Relaxed structures: Hf2TiC3

The amount of Sc in Hf2TiC3 was varied, by putting it in place of one Hf atom (site 2 of 3) in cells of 24 and 12 atoms. In each cell the atoms and the lattice relaxed.

Sc substituting for Hf (site 2 of 3) in Hf2TiC3 (P2/m), 12.5% Sc, relaxed in PBEsol (VASP):
{"group": "C2/m", "cell": {"a": 11.055, "b": 6.387, "c": 9.564, "beta": 125.21}, "sites": [["C", "4h", 0, 0.2493, 0.5], ["C", "4i", 0.0843, 0, 0.8296], ["C", "4i", 0.0851, 0.5, 0.8277], ["C", "4i", 0.2497, 0, 0.5007], ["C", "8j", 0.1742, 0.248, 0.1748], ["Hf", "2a", 0, 0, 0], ["Hf", "4e", 0.25, 0.25, 0], ["Hf", "8j", 0.0839, 0.2505, 0.3356], ["Sc", "2b", 0, 0.5, 0], ["Ti", "4i", 0.1649, 0.5, 0.6647], ["Ti", "4i", 0.1655, 0, 0.6649]]}

Sc substituting for Hf (site 2 of 3) in Hf2TiC3 (P2/m), 25% Sc, relaxed in PBEsol (VASP):
12
Lattice="0 -3.1898 0 -5.5245 0 0.0091 0.0128 0 -7.8286" pbc="T T T"
C -0.863 -1.595 -6.482
C -3.724 0 -6.435
Ti -4.599 -1.595 -5.198
Hf -1.83 0 -5.204
C -2.756 -1.595 -3.91
C 0.006 0 -3.914
Ti -0.912 -1.595 -2.621
Hf -3.682 0 -2.615
C -1.788 0 -1.384
C -4.648 -1.595 -1.338
Sc -2.762 -1.595 0.005
Hf 0 0 0
